Relaxed structures: La2RhPt3Si4

The amount of Ni in La2RhPt3Si4 was varied, by putting it in place of one Si atom (site 3 of 3) in cells of 40, 20 and 10 atoms. In each cell the atoms and the lattice relaxed.

La2RhPt3Si4 (P-4m2), relaxed in vdW-DF3-opt1 (Quantum ESPRESSO):
{"group": "P-4m2", "cell": {"a": 4.249, "c": 9.95}, "sites": [["La", "2g", 0, 0.5, 0.2557], ["Pt", "1b", 0.5, 0.5, 0], ["Pt", "2g", 0, 0.5, 0.6228], ["Rh", "1a", 0, 0, 0], ["Si", "1c", 0.5, 0.5, 0.5], ["Si", "1d", 0, 0, 0.5], ["Si", "2g", 0, 0.5, 0.8718]]}

La2RhPt3Si4 (P-4m2), relaxed in HSE06 (our DFT code):
{"group": "P-4m2", "cell": {"a": 4.204, "c": 10.073}, "sites": [["La", "2g", 0, 0.5, 0.257], ["Pt", "1b", 0.5, 0.5, 0], ["Pt", "2g", 0, 0.5, 0.6218], ["Rh", "1a", 0, 0, 0], ["Si", "1c", 0.5, 0.5, 0.5], ["Si", "1d", 0, 0, 0.5], ["Si", "2g", 0, 0.5, 0.8697]]}

Ni substituting for Si (site 3 of 3) in La2RhPt3Si4 (P-4m2), 6.25% Ni, relaxed in r2SCAN (our DFT code):
40
Lattice="0 8.4795 0 -8.4801 0 0 4.24 4.2397 10.0287" pbc="T T T"
Rh -4.24 0.039 0.033
Rh -4.24 4.201 0.033
Pt -6.403 6.36 0.041
Pt -2.077 6.36 0.041
Si -6.358 4.237 1.276
Si -2.122 4.237 1.276
Si -6.358 8.482 1.276
Si -2.122 8.482 1.276
La -4.24 2.12 2.546
La 0 2.12 2.586
La -4.24 6.36 2.563
La 0 6.36 2.555
Pt -6.346 4.253 3.78
Pt -2.134 4.253 3.78
Pt -6.346 8.466 3.78
Pt -2.134 8.466 3.78
Si -6.323 2.12 4.981
Si -2.157 2.12 4.981
Si -4.24 4.241 5.035
Si 0 4.278 4.98
Si -2.121 6.36 5.037
Si 2.121 6.36 5.037
Si 0 8.441 4.98
Si -4.24 8.479 5.035
Pt 0 10.599 6.085
Pt -4.24 6.36 6.255
Pt 0 6.36 6.274
Pt -4.24 10.599 6.277
La -2.063 4.18 7.488
La 2.063 4.18 7.488
La -2.063 8.539 7.488
La 2.063 8.539 7.488
Si -4.24 6.36 8.718
Ni 0 10.599 8.651
Si 0 6.36 8.782
Si -4.24 10.599 8.79
Rh -4.24 4.268 10.026
Pt -2.141 6.36 10.027
Pt 2.141 6.36 10.027
Rh -4.24 8.452 10.026

Ni substituting for Si (site 3 of 3) in La2RhPt3Si4 (P-4m2), 6.25% Ni, relaxed in PBEsol (our DFT code):
40
Lattice="0 8.4145 0 -8.4124 0 0 4.2062 4.2073 9.9682" pbc="T T T"
Rh -4.206 0.021 0.029
Rh 0 0.022 -0.001
Pt -6.326 2.104 0.001
Pt -2.087 2.104 0.001
Rh -4.206 4.186 0.029
Rh 0 4.185 -0.001
Pt -6.329 6.311 0.036
Pt -2.083 6.311 0.036
Si -6.311 4.203 1.283
Si -2.102 4.203 1.283
Si -6.311 8.419 1.283
Si -2.102 8.419 1.283
La -4.206 2.104 2.526
La -4.206 6.311 2.548
La 0 6.311 2.533
La 0 2.104 2.565
Pt -6.294 4.221 3.749
Pt -2.118 4.221 3.749
Pt -6.294 8.401 3.749
Pt -2.118 8.401 3.749
Si -6.272 2.104 4.948
Si -2.14 2.104 4.948
Si 0 4.246 4.947
Si 0 8.376 4.947
Si -4.206 4.207 5.006
Si -2.103 6.311 5.007
Si 2.103 6.311 5.007
Si -4.206 8.414 5.006
Pt 0 10.518 6.055
Pt -4.206 6.311 6.224
Pt 0 6.311 6.247
Pt -4.206 10.518 6.252
La -2.046 4.147 7.448
La 2.046 4.147 7.448
La -2.046 8.475 7.448
La 2.046 8.475 7.448
Ni 0 10.518 8.568
Si -4.206 6.311 8.658
Si 0 6.311 8.721
Si -4.206 10.518 8.731

Ni substituting for Si (site 3 of 3) in La2RhPt3Si4 (P-4m2), 6.25% Ni, relaxed in HSE06 (our DFT code):
40
Lattice="0 8.4312 0 -8.4291 0 0 4.2145 4.2156 10.0389" pbc="T T T"
Rh 0 0.025 0
Rh -4.215 0.053 0.045
Pt -6.349 2.108 0.001
Pt -2.08 2.108 0.001
Rh -4.215 4.162 0.045
Rh 0 4.19 0
Pt -6.373 6.323 0.049
Pt -2.056 6.323 0.049
Si -6.325 4.21 1.285
Si -2.104 4.21 1.285
Si -6.325 8.436 1.285
Si -2.104 8.436 1.285
La -4.215 2.108 2.558
La 0 2.108 2.608
La -4.215 6.323 2.582
La 0 6.323 2.573
Pt -6.306 4.23 3.782
Pt -2.123 4.23 3.782
Pt -6.306 8.417 3.782
Pt -2.123 8.417 3.782
Si -6.281 2.108 4.984
Si -2.148 2.108 4.984
Si -4.215 4.213 5.039
Si 0 4.258 4.984
Si -2.105 6.323 5.042
Si 2.105 6.323 5.042
Si -4.215 8.434 5.039
Si 0 8.389 4.984
Pt 0 10.539 6.072
Pt -4.215 6.323 6.254
Pt 0 6.323 6.288
Pt -4.215 10.539 6.289
La -2.049 4.155 7.478
La 2.049 4.155 7.478
La -2.049 8.491 7.478
La 2.049 8.491 7.478
Ni 0 10.539 8.648
Si -4.215 6.323 8.71
Si 0 6.323 8.788
Si -4.215 10.539 8.787

Ni substituting for Si (site 3 of 3) in La2RhPt3Si4 (P-4m2), 12.5% Ni, relaxed in r2SCAN (our DFT code):
20
Lattice="-4.2415 4.2431 0 -4.2415 -4.2431 0 4.2415 0 10.014" pbc="T T T"
Pt -2.137 -2.122 0.038
Rh -4.241 -0.009 0.026
Rh 0 0.009 0.026
Pt -2.104 2.122 0.038
Si -6.362 0 1.261
Si -2.121 0 1.261
La -4.241 -2.122 2.546
La -4.241 2.122 2.538
Pt -6.362 0 3.765
Pt -2.121 0 3.765
Si -2.088 -2.122 4.995
Si -4.241 0.032 4.992
Si 0 -0.032 4.992
Si -2.154 2.122 4.995
Pt 0 2.122 6.106
Pt 0 -2.122 6.295
La -2.121 0 7.513
La 2.121 0 7.513
Ni 0 2.122 8.624
Si 0 -2.122 8.823

Ni substituting for Si (site 3 of 3) in La2RhPt3Si4 (P-4m2), 12.5% Ni, relaxed in PBEsol (our DFT code):
20
Lattice="-4.2061 4.2094 0 -4.2061 -4.2094 0 4.2061 0 9.9549" pbc="T T T"
Pt -2.105 -2.105 0.036
Rh -4.206 -0.001 0.024
Rh 0 0.001 0.024
Pt -2.101 2.105 0.036
Si -6.309 0 1.27
Si -2.103 0 1.27
La -4.206 -2.105 2.525
La -4.206 2.105 2.525
Pt -6.309 0 3.734
Pt -2.103 0 3.734
Si -2.072 -2.105 4.963
Si -4.206 0.031 4.96
Si 0 -0.031 4.96
Si -2.135 2.105 4.963
Pt 0 2.105 6.081
Pt 0 -2.105 6.27
La -2.103 0 7.473
La 2.103 0 7.473
Ni 0 2.105 8.551
Si 0 -2.105 8.765

Ni substituting for Si (site 3 of 3) in La2RhPt3Si4 (P-4m2), 12.5% Ni, relaxed in HSE06 (our DFT code):
20
Lattice="-4.2234 4.2269 0 -4.2234 -4.2269 0 4.2234 0 10.0018" pbc="T T T"
Rh -4.223 -4.201 0.037
Pt -6.305 -2.113 0.046
Pt -2.142 -2.113 0.046
Rh -4.223 -0.026 0.037
Si -6.335 0 1.258
Si -2.112 0 1.258
La -4.223 2.113 2.545
La -4.223 -2.113 2.558
Pt -6.335 0 3.758
Pt -2.112 0 3.758
Si -2.071 -2.113 4.989
Si -4.223 0.04 4.987
Si 0 -0.04 4.987
Si -2.153 2.113 4.989
Pt 0 2.113 6.072
Pt 0 -2.113 6.294
La -2.112 0 7.489
La 2.112 0 7.489
Ni 0 2.113 8.614
Si 0 -2.113 8.802

Ni substituting for Si (site 3 of 3) in La2RhPt3Si4 (P-4m2), 25% Ni, relaxed in r2SCAN (our DFT code):
10
Lattice="4.2144 0 0 0 4.2267 0 0 0 10.0856" pbc="T T T"
Rh 0 0 0.099
Pt 2.107 2.113 0.1
Si 2.107 0 1.264
La 0 2.113 2.535
Pt 2.107 0 3.771
Si 0 0 4.998
Si 2.107 2.113 4.999
Pt 0 2.113 6.195
La 2.107 0 7.693
Ni 0 2.113 8.69

Ni substituting for Si (site 3 of 3) in La2RhPt3Si4 (P-4m2), 25% Ni, relaxed in PBEsol (our DFT code):
10
Lattice="4.1781 0 0 0 4.1914 0 0 0 10.0358" pbc="T T T"
Rh 0 0 0.091
Pt 2.089 2.096 0.093
Si 2.089 0 1.273
La 0 2.096 2.523
Pt 2.089 0 3.741
Si 0 0 4.972
Si 2.089 2.096 4.972
Pt 0 2.096 6.177
La 2.089 0 7.661
Ni 0 2.096 8.641

Ni substituting for Si (site 3 of 3) in La2RhPt3Si4 (P-4m2), 25% Ni, relaxed in vdW-DF3-opt1 (Quantum ESPRESSO):
10
Lattice="4.2011 0 0 0 4.218 0 0 0 10.0581" pbc="T T T"
Rh 0 0 0.084
Pt 2.101 2.109 0.089
Si 2.101 0 1.271
La 0 2.109 2.521
Pt 2.101 0 3.749
Si 0 0 4.989
Si 2.101 2.109 4.986
Pt 0 2.109 6.195
La 2.101 0 7.686
Ni 0 2.109 8.662

Ni substituting for Si (site 3 of 3) in La2RhPt3Si4 (P-4m2), 25% Ni, relaxed in HSE06 (our DFT code):
10
Lattice="4.2012 0 0 0 4.2214 0 0 0 10.0564" pbc="T T T"
Rh 0 0 0.126
Pt 2.101 2.111 0.117
Si 2.101 0 1.257
La 0 2.111 2.527
Pt 2.101 0 3.756
Si 0 0 4.976
Si 2.101 2.111 4.974
Pt 0 2.111 6.152
La 2.101 0 7.681
Ni 0 2.111 8.659
